Relaxed structures: IrCo3GeSi3

A uniaxial stress strained IrCo3GeSi3 along [11-20]. Positive strain is tensile. Indices refer to the conventional cell of the ordered crystal (R3). The atoms and the rest of the lattice relaxed, so that the only stress is the imposed one.

IrCo3GeSi3 (R3), +1% uniaxial strain along [11-20], relaxed in PBEsol (VASP):
8
Lattice="3.2227 2.6345 1.8376 0.0009 2.6279 -3.6674 -3.22 2.6316 1.8372" pbc="T T T"
Si 0.62 3.098 -1.436
Co -0.92 4.849 -1.288
Co 1.592 4.854 -0.14
Ir -0.001 1.153 -0.003
Ge 0.002 6.571 0.007
Si -1.567 3.098 0.197
Si 0.96 3.1 1.255
Co -0.671 4.852 1.437

IrCo3GeSi3 (R3), +2% uniaxial strain along [11-20], relaxed in PBEsol (VASP):
8
Lattice="3.2568 2.6317 1.8346 0.0018 2.6181 -3.6529 -3.2497 2.6244 1.8326" pbc="T T T"
Si 0.63 3.091 -1.427
Co -0.926 4.834 -1.285
Co 1.609 4.845 -0.136
Ir -0.001 1.149 -0.005
Ge 0.005 6.552 0.013
Si -1.577 3.091 0.201
Si 0.976 3.093 1.258
Co -0.68 4.841 1.438

IrCo3GeSi3 (R3), +3% uniaxial strain along [11-20], relaxed in PBEsol (VASP):
8
Lattice="3.2918 2.6298 1.8323 0.0026 2.6088 -3.6391 -3.2784 2.6165 1.8274" pbc="T T T"
Si 0.64 3.084 -1.419
Co -0.93 4.82 -1.281
Co 1.627 4.836 -0.131
Ir -0.002 1.145 -0.008
Ge 0.009 6.532 0.019
Si -1.585 3.084 0.205
Si 0.993 3.087 1.261
Co -0.688 4.83 1.438

IrCo3GeSi3 (R3), +3% uniaxial strain along [11-20], other dimensions held, relaxed in PBEsol (VASP):
8
Lattice="3.2851 2.6381 1.8414 0 2.6381 -3.6829 -3.2851 2.6381 1.8414" pbc="T T T"
Si 0.627 3.109 -1.443
Co -0.929 4.863 -1.309
Co 1.618 4.872 -0.134
Ir -0.003 1.148 -0.008
Ge -0.002 6.582 0.001
Si -1.592 3.109 0.203
Si 0.985 3.107 1.257
Co -0.704 4.868 1.432
